Relaxed structures: KNbO3

In KNbO3, one Nb atom in 6 was replaced by Mo or W. All runs used one cell of 30 atoms, in which the atoms and the lattice relaxed.

KNbO3 (Amm2), relaxed in r2SCAN:
{"group": "Amm2", "cell": {"a": 3.966, "b": 5.715, "c": 5.742}, "sites": [["K", "2a", 0, 0, 0.9949], ["Nb", "2b", 0.5, 0, 0.4804], ["O", "2a", 0, 0, 0.5174], ["O", "4e", 0.5, 0.2463, 0.2651]]}

KNbO3 (Amm2), relaxed in r2SCAN+D3(BJ)-ATM:
{"group": "Amm2", "cell": {"a": 3.962, "b": 5.696, "c": 5.719}, "sites": [["K", "2a", 0, 0, 0.9956], ["Nb", "2b", 0.5, 0, 0.4815], ["O", "2a", 0, 0, 0.5168], ["O", "4e", 0.5, 0.2471, 0.2645]]}

Mo substituting for Nb in KNbO3 (Amm2), 1 in 6, relaxed in r2SCAN:
30
Lattice="-3.9739 0.0382 5.6643 -3.9739 -0.0382 -5.6643 0 -8.4752 2.7745" pbc="T T T"
O -3.979 -5.699 -2.902
K -3.97 -2.842 -2.874
O -3.938 -0.023 -2.863
O -1.987 -1.4 -1.492
O -5.961 -1.421 -1.444
K -3.966 -5.665 -0.061
Nb -1.987 -2.912 -0.114
Mo -1.987 -8.419 -0.01
O -3.974 -2.82 -0.043
Nb -5.961 -2.728 0.044
O -5.961 -7.068 1.35
O -1.987 -7.132 1.28
O -5.961 -4.244 1.373
O -1.987 -4.241 1.351
O -5.961 -1.398 1.391
O -1.987 -1.385 1.388
K -3.97 -8.473 2.748
Nb -5.961 -5.712 2.685
Nb -1.987 -0.052 2.735
O -3.969 -5.66 2.763
K -3.978 -2.804 2.791
O -4.009 0.015 2.801
Nb -1.987 -5.549 2.875
O -5.961 -7.094 4.201
O -1.987 -7.048 4.165
O -5.961 -4.215 4.203
O -1.987 -4.224 4.187
K -3.981 -5.627 5.604
O -3.973 -2.782 5.621
K -3.978 -8.435 8.412

Mo substituting for Nb in KNbO3 (Amm2), 1 in 6, relaxed in PBEsol:
30
Lattice="-3.9705 0.0104 5.6266 -3.9705 -0.0104 -5.6266 0 -8.4314 2.7974" pbc="T T T"
O -3.974 -5.648 -2.857
K -3.967 -2.807 -2.838
O -3.936 -0.009 -2.841
O -1.985 -1.38 -1.481
O -5.956 -1.413 -1.435
Mo -1.985 -8.398 0
K -3.964 -5.625 -0.032
Nb -5.956 -2.753 0.017
O -3.972 -2.803 -0.035
Nb -1.985 -2.839 -0.043
O -1.985 -7.076 1.32
O -5.956 -7.042 1.363
O -5.956 -4.222 1.379
O -1.985 -4.222 1.356
O -5.956 -1.384 1.396
O -1.985 -1.4 1.366
Nb -5.956 -5.633 2.748
K -3.97 -8.426 2.775
O -3.967 -5.638 2.769
Nb -1.985 -5.57 2.839
K -3.974 -2.797 2.789
O -4.005 0.001 2.786
Nb -1.985 -0.016 2.768
O -5.956 -7.067 4.21
O -1.985 -7.031 4.168
O -5.956 -4.217 4.18
O -1.985 -4.217 4.181
K -3.976 -5.614 5.595
O -3.969 -2.792 5.592
K -3.971 -8.415 8.402

W substituting for Nb in KNbO3 (Amm2), 1 in 6, relaxed in r2SCAN:
30
Lattice="-3.983 -0.0015 5.6407 -3.983 0.0015 -5.6407 0 -8.4576 2.8227" pbc="T T T"
O -3.986 -5.653 -2.846
K -3.978 -2.818 -2.844
O -3.94 0 -2.847
O -1.991 -1.363 -1.483
O -5.974 -1.404 -1.432
K -3.978 -5.639 -0.025
Nb -5.974 -2.813 -0.037
O -3.986 -2.802 -0.026
Nb -1.991 -2.834 -0.008
K -3.983 0 -0.025
O -1.991 -7.087 1.347
O -5.974 -7.059 1.387
O -5.974 -4.231 1.396
O -1.991 -4.226 1.374
O -5.974 -1.372 1.423
O -1.991 -1.398 1.382
O -3.98 -5.655 2.795
Nb -5.974 -5.623 2.778
Nb -1.991 -5.644 2.814
K -3.988 -2.819 2.796
O -4.026 -0.001 2.794
Nb -1.991 -0.004 2.796
O -1.991 -7.053 4.203
O -5.974 -4.229 4.205
O -1.991 -4.23 4.205
O -5.974 -7.093 4.252
W -5.974 -8.457 5.619
K -3.988 -5.641 5.616
O -3.98 -2.804 5.614
K -3.983 -0.001 5.615
